Magnetic moments of Na2FeF5 (C2/c)

The starting structure is that of Li2MnF5 (C2/c), with Mn replaced by Fe, and Li replaced by Na.

Method
VASP relaxed the atoms and the lattice in PBE+U, with PBE PAW potentials (F, Na_pv, Fe_pv), a 520 eV cutoff, Gaussian smearing of 0.05 eV, U = 5.3 eV on Fe d and 5×5×3 k-points along the computed cell's own vectors. r2SCAN was run once at that geometry, with no U, from the same starting spins. The spins are collinear and spin–orbit coupling is left out, so no moment has an orbital part. An atom's moment is the part within a sphere round it, so the atoms' moments needn't add up to the cell's. In a test, such moments on V to Ni lay typically 0.2 to 0.4 μB from measured ordered moments. In a test, a search of spin orders like the one below ended with antiparallel spins for three in four known antiferromagnets, and with parallel ones for seven in eight ferromagnets.

Computing times, on virtual CPUs of a shared server
Method | k-points | Work | Runs | Total CPU time
PBE+U (VASP) | 5×5×3 | 1 cell of 16 atoms, relaxed | 5 | 90 min
r2SCAN (VASP) | 5×5×3 | 1 cell of 16 atoms, fixed geometry | 1 | 90 min
A total includes any relaxation, mostly from another method's geometry, and further runs for band edges, spin states, other properties or references, whose cells and meshes can differ.

The PBE+U formation energy is against the pure elements, each relaxed by the same method but with no U on Fe. It includes the fitted corrections of Wang et al. (2021) that the Materials Project uses: −0.462 eV for each F and −2.256 eV for each Fe. In a test on known compounds, such values lay typically 0.05 eV per atom from measured enthalpies, and over 0.18 in one case of ten. It doesn't show whether the crystal is stable against other compounds.

Structure
The crystal is monoclinic (C2/c). Its 16-atom cell in POSCAR format:
Na2FeF5
1.0
5.829 -2.7545 0.1314
5.829 2.7545 0.1314
-3.0857 0 6.8993
F Na Fe
10 4 2
Direct
0.8558 0.1442 0.75
0.1442 0.8558 0.25
0.3757 0.7697 0.9647
0.2303 0.6243 0.5353
0.6243 0.2303 0.0353
0.7697 0.3757 0.4647
0.0264 0.3002 0.1312
0.6998 0.9736 0.3688
0.9736 0.6998 0.8688
0.3002 0.0264 0.6312
0.6428 0.6399 0.2591
0.6399 0.6428 0.7591
0.3572 0.3601 0.7409
0.3601 0.3572 0.2409
0 0 0.5
0 0 0

Spin moments in μB, in the same order of atoms:
PBE+U: 0.00 0.00 −0.09 0.09 −0.09 0.09 −0.09 0.09 −0.09 0.09 0.00 0.00 0.00 0.00 4.42 −4.42
r2SCAN: 0.00 0.00 −0.11 0.11 −0.11 0.11 −0.11 0.11 −0.11 0.11 0.00 0.00 0.00 0.00 4.28 −4.28

Results
Property | Method and value
Net spin moment of the 16-atom cell | PBE+U gives 0.00 μB, r2SCAN gives 0.00 μB
Formation energy | PBE+U gives −2.877 eV/atom
Volume | PBE+U gives 13.99 Å³ per atom

In PBE+U the state given has antiparallel spins that cancel, and a gap at the computed k-points. Its spins started with sizes of 5 μB on Fe. The crystal was first relaxed from a start with parallel spins, and one other pattern of signs was then tried at that geometry. That lay 18 meV per atom of Fe below the first state, so it was relaxed in its turn and is the one given. The first had parallel spins, with a net moment of 10.00 μB for this cell. An order that wasn't tried may lie lower. The relaxation kept the symmetry of the atoms and their starting spins. Any distortions of under 0.02 Å were then averaged out.